Magnetic moments of Cu4V3MnO8 (R-3m)

The starting structure is that of Li4MnNi3O8 (R-3m), with Ni replaced by V, and Li replaced by Cu.

Method
VASP relaxed the atoms and the lattice in PBE+U, with PBE PAW potentials (O, V_pv, Mn_pv, Cu), a 520 eV cutoff, Gaussian smearing of 0.05 eV, U = 3.25 eV on V d, U = 3.9 eV on Mn d and 5×5×5 k-points along the computed cell's own vectors. r2SCAN was run once at that geometry, with no U, from the same starting spins. The spins are collinear and spin–orbit coupling is left out, so no moment has an orbital part. An atom's moment is the part within a sphere round it, so the atoms' moments needn't add up to the cell's. In a test, such moments on V to Ni lay typically 0.2 to 0.4 μB from measured ordered moments. In a test, a search of spin orders like the one below ended with antiparallel spins for three in four known antiferromagnets, and with parallel ones for seven in eight ferromagnets.

Computing times, on virtual CPUs of a shared server
Method | k-points | Work | Runs | Total CPU time
PBE+U (VASP) | 5×5×5 | 1 cell of 16 atoms, relaxed | 9 | 9.6 h
r2SCAN (VASP) | 5×5×5 | 1 cell of 16 atoms, fixed geometry | 1 | 36 min
A total includes any relaxation, mostly from another method's geometry, and further runs for band edges, spin states, other properties or references, whose cells and meshes can differ.

A machine-learned potential finds that the relaxed structure, once disturbed, distorts and gains about 284 meV per atom or more. In a metal, r2SCAN tends to overstate moments. The PBE+U formation energy is against the pure elements, each relaxed by the same method but with no U on V or Mn. It includes the fitted corrections of Wang et al. (2021) that the Materials Project uses: −0.687 eV for each O, −1.700 eV for each V and −1.668 eV for each Mn. In a test on known compounds, such values lay typically 0.05 eV per atom from measured enthalpies, and over 0.18 in one case of ten. It doesn't show whether the crystal is stable against other compounds.

Results
Property | Method and value
Net spin moment of the 16-atom cell | PBE+U gives 1.57 μB, r2SCAN gives 1.68 μB
Formation energy | PBE+U gives −1.517 eV/atom
Volume | PBE+U gives 10.49 Å³ per atom

In PBE+U the state given has antiparallel spins that don't cancel, and no gap or one of under 0.1 eV. Its spins started with sizes of 3 μB on V and 5 μB on Mn. The crystal was first relaxed from a start with parallel spins, and two other patterns of signs were then tried at that geometry. The lower lay 11 meV per atom of Mn or V below the first state, so it was relaxed in its turn and is the one given. The first had parallel spins, with a net moment of 10.00 μB for this cell. An order that wasn't tried may lie lower. The relaxation kept the symmetry of the atoms and their starting spins. Any distortions of under 0.02 Å were then averaged out.

Structure
The crystal is trigonal (R-3m). Its 16-atom cell in fractional coordinates:
a, b, c = 6.233, 6.233, 6.233 Å; α, β, γ = 59.13°, 59.13°, 59.13°
O 0.2308 0.7471 0.7471
O 0.7692 0.2529 0.2529
O 0.7471 0.7471 0.2308
O 0.2529 0.2529 0.7692
O 0.7668 0.7668 0.7668
O 0.2332 0.2332 0.2332
O 0.7471 0.2308 0.7471
O 0.2529 0.7692 0.2529
V 0.5 0 0
V 0 0 0.5
V 0 0.5 0
Mn 0.5 0.5 0.5
Cu 0 0.5 0.5
Cu 0.5 0.5 0
Cu 0 0 0
Cu 0.5 0 0.5

Spin moments in μB, in the same order of atoms:
PBE+U: 0.01 0.01 0.01 0.01 −0.02 −0.02 0.01 0.01 1.90 1.90 1.90 −4.44 −0.08 −0.08 0.37 −0.08
r2SCAN: 0.01 0.01 0.01 0.01 −0.02 −0.02 0.01 0.01 1.84 1.84 1.84 −4.23 −0.06 −0.06 0.34 −0.06